TiVSn2S8 (P-3m1)

The starting structure is that of SnS2 (P-3m1), with 1/4 of the Sn replaced by Ti and 1/4 of the Sn replaced by V in one ordered arrangement.

Method
rVV10: plane-wave DFT (our DFT code), gave the structure
r2SCAN+D3(BJ): meta-GGA DFT (GPAW), at the rVV10 geometry

Computing times, on virtual CPUs of a shared AMD EPYC server
Method | k-points | One run
rVV10 (our DFT code) | 10×10×1 | 53 s on 1 CPU
r2SCAN+D3(BJ) (GPAW) | 10×10×1 | not given
HLE17 (VASP) | 10×10×1 | not given
HSE06+D3(BJ) (our DFT code) | 10×10×1 | 2.1 min on 8 CPUs
PBEsol+DMFT (w2dynamics) | 10×10×2 | not given
One run is the wall time to compute the 12-atom cell from scratch, at fixed geometry with those k-points, plus any analysis of its bands, orbitals and charges, which differs between methods. DMFT's k-points and times are for primitive cells, which can have fewer atoms, and one run covers its bands and all the iterations of its loop.

A machine-learned potential finds that this structure, once disturbed, distorts and gains at least 6 meV per atom. The formation energy's elemental references include the S8 molecule. Bulk TiVSn2S8 was computed with parallel spins. At its relaxed geometry under rVV10, the lower of two antiparallel starts ends within 15 meV per magnetic atom, so the true order is left open. The geometry comes from the rVV10 functional, which tends to make lattice constants too large, by up to about 3%.

Properties
Property | Method and value
Formation energy (eV/atom) | rVV10 gives −0.795
Spin moment per atom (μB) | rVV10 gives 0.08, r2SCAN+D3(BJ) gives 0.08
Volume per atom (Å³) | rVV10 gives 21.30
Bulk modulus (GPa) | rVV10 gives 40

It has no band gap in rVV10, and the states at the Fermi level are mainly V d and S p. Dynamical mean-field theory (PBEsol+DMFT in w2dynamics; U = 4.9 eV and J = 0.64 eV on V d; a static U of 3 eV on S p) describes the paramagnet at 600 K. Such results depend on U and J, and some true Mott insulators stay metals. The paramagnet is a metal whose quasiparticles are damped, so its mass enhancement is rough. It has a mass enhancement of 1.9 and unscreened d moments of up to 1.0 μB.

Stability
At 0 K, rVV10 finds it unstable, with imaginary vibration at the zone centre (down to 174i cm⁻¹).

Structure
The crystal is trigonal (P-3m1). Its primitive cell in extended XYZ format, in Å:
12
Lattice="-1.7892 -3.099 0 3.5785 0 0 0 0 23.0463" pbc="T T T"
S 1.789 -1.033 1.32
S 0 -2.066 4.162
S 1.789 -1.033 7.248
S 0 -2.066 10.157
S 1.789 -1.033 12.889
S 0 -2.066 15.799
S 1.789 -1.033 18.885
S 0 -2.066 21.726
Ti 0 0 11.523
V 0 0 0
Sn 0 0 5.704
Sn 0 0 17.342